Relaxed structures: MgInBi

One point defect at a time was put into MgInBi: Bi-on-In antisite; In-on-Bi antisite. The perfect cell has 24 atoms. Its lattice was held, and the atoms relaxed.

MgInBi (Pnma), relaxed in r2SCAN (our DFT code):
{"group": "Pnma", "cell": {"a": 8.102, "b": 5.011, "c": 8.432}, "sites": [["Bi", "4c", 0.2473, 0.25, 0.9016], ["In", "4c", 0.0073, 0.75, 0.6935], ["Mg", "4c", 0.1288, 0.75, 0.0665]]}

MgInBi (Pnma), relaxed in PBEsol (our DFT code):
{"group": "Pnma", "cell": {"a": 7.772, "b": 5.008, "c": 8.529}, "sites": [["Bi", "4c", 0.2498, 0.75, 0.9029], ["In", "4c", 0.0102, 0.25, 0.7014], ["Mg", "4c", 0.1404, 0.25, 0.0684]]}

MgInBi (Pnma), relaxed in LDA (CP2K):
{"group": "Pnma", "cell": {"a": 7.719, "b": 4.975, "c": 8.536}, "sites": [["Bi", "4c", 0.2477, 0.75, 0.9029], ["In", "4c", 0.0118, 0.25, 0.6974], ["Mg", "4c", 0.1446, 0.25, 0.0705]]}

A neutral Bi-on-In antisite in MgInBi (Pnma), 24-atom cell, relaxed in r2SCAN (our DFT code):
24
Lattice="-8.1024 5.0111 0 8.1024 5.0111 0 0 -5.0111 -8.4322" pbc="T T T"
Mg -1.047 -1.261 -7.885
Mg -1.047 3.766 -7.885
Bi 1.992 -1.122 -7.574
Bi 1.992 3.627 -7.574
Bi -4.179 1.253 -6.815
In 4.205 1.253 -6.827
In 0.04 1.253 -5.874
In 0.079 6.264 -5.807
Bi -2.001 -1.31 -5.041
Bi -2.001 3.815 -5.041
Mg 3.046 3.712 -4.777
Mg -5.056 3.805 -4.777
Mg -2.928 1.253 -3.773
Mg 5.021 1.253 -3.625
Bi 2.127 6.264 -3.417
Bi 1.98 1.253 -3.33
In -0.032 -1.277 -2.576
In -0.032 3.783 -2.576
In -4.126 3.692 -1.635
In 3.977 3.825 -1.635
Bi -1.926 1.253 -0.903
Bi -2.145 6.264 -0.767
Mg 0.906 6.264 -0.665
Mg 1.157 1.253 -0.407

A neutral Bi-on-In antisite in MgInBi (Pnma), 24-atom cell, relaxed in PBEsol (our DFT code):
24
Lattice="-7.7721 5.0078 0 7.7721 5.0078 0 0 -5.0078 -8.529" pbc="T T T"
Mg -1.08 -1.239 -7.971
Mg -1.08 3.743 -7.971
Bi 1.956 -1.203 -7.674
Bi 1.956 3.707 -7.674
Bi -3.884 1.252 -6.787
In 3.994 1.252 -6.839
In 0.077 1.252 -6.002
In 0.09 6.26 -5.936
Bi -1.93 -1.255 -5.12
Bi -1.93 3.759 -5.12
Mg 2.806 3.719 -4.826
Mg -4.966 3.793 -4.826
Mg -2.71 1.252 -3.696
Mg 4.908 1.252 -3.725
Bi 1.878 1.252 -3.398
Bi 2.022 6.26 -3.431
In -0.069 -1.29 -2.556
In -0.069 3.794 -2.556
In -3.973 3.713 -1.723
In 3.799 3.798 -1.723
Bi -1.889 1.252 -0.84
Bi -2.047 6.26 -0.839
Mg 1.002 6.26 -0.616
Mg 1.138 1.252 -0.499

A neutral In-on-Bi antisite in MgInBi (Pnma), 24-atom cell, relaxed in r2SCAN (our DFT code):
24
Lattice="-8.1024 5.0111 0 8.1024 5.0111 0 0 -5.0111 -8.4322" pbc="T T T"
Mg -1.047 -1.301 -7.899
Mg -1.047 3.807 -7.899
Bi 2.026 -1.186 -7.59
Bi 2.026 3.692 -7.59
In 4.352 1.253 -6.947
In -4.02 1.253 -6.827
In 0.004 6.264 -5.866
In 0.154 1.253 -5.804
Bi -2.065 -1.279 -5.068
Bi -2.065 3.784 -5.068
Mg 2.977 3.715 -4.731
Mg -5.125 3.801 -4.731
Mg -3.06 1.253 -3.718
Mg 5.078 1.253 -3.62
Bi 1.98 6.264 -3.433
Bi 2.075 1.253 -3.268
In -0.188 -1.104 -2.558
In -0.188 3.61 -2.558
In -4.01 3.555 -1.577
In 4.092 3.961 -1.577
In -1.948 1.253 -0.965
Bi -2.021 6.264 -0.817
Mg 1.001 6.264 -0.631
Mg 1.022 1.253 -0.447

A neutral In-on-Bi antisite in MgInBi (Pnma), 24-atom cell, relaxed in PBEsol (our DFT code):
24
Lattice="-7.7721 5.0078 0 7.7721 5.0078 0 0 -5.0078 -8.529" pbc="T T T"
Mg -1.088 -1.308 -8.008
Mg -1.088 3.812 -8.008
Bi 1.956 -1.186 -7.648
Bi 1.956 3.69 -7.648
In 4.192 1.252 -7.022
In -3.846 1.252 -6.845
In 0.034 6.26 -5.984
In 0.157 1.252 -5.887
Bi -1.956 -1.259 -5.144
Bi -1.956 3.762 -5.144
Mg 2.788 3.716 -4.78
Mg -4.984 3.795 -4.78
Mg -2.87 1.252 -3.741
Mg 4.987 1.252 -3.69
Bi 1.86 6.26 -3.451
Bi 1.998 1.252 -3.284
In -0.177 -1.136 -2.562
In -0.177 3.64 -2.562
In -3.9 3.587 -1.637
In 3.872 3.924 -1.637
In -1.874 1.252 -0.994
Bi -1.978 6.26 -0.832
Mg 1.026 6.26 -0.605
Mg 1.067 1.252 -0.452
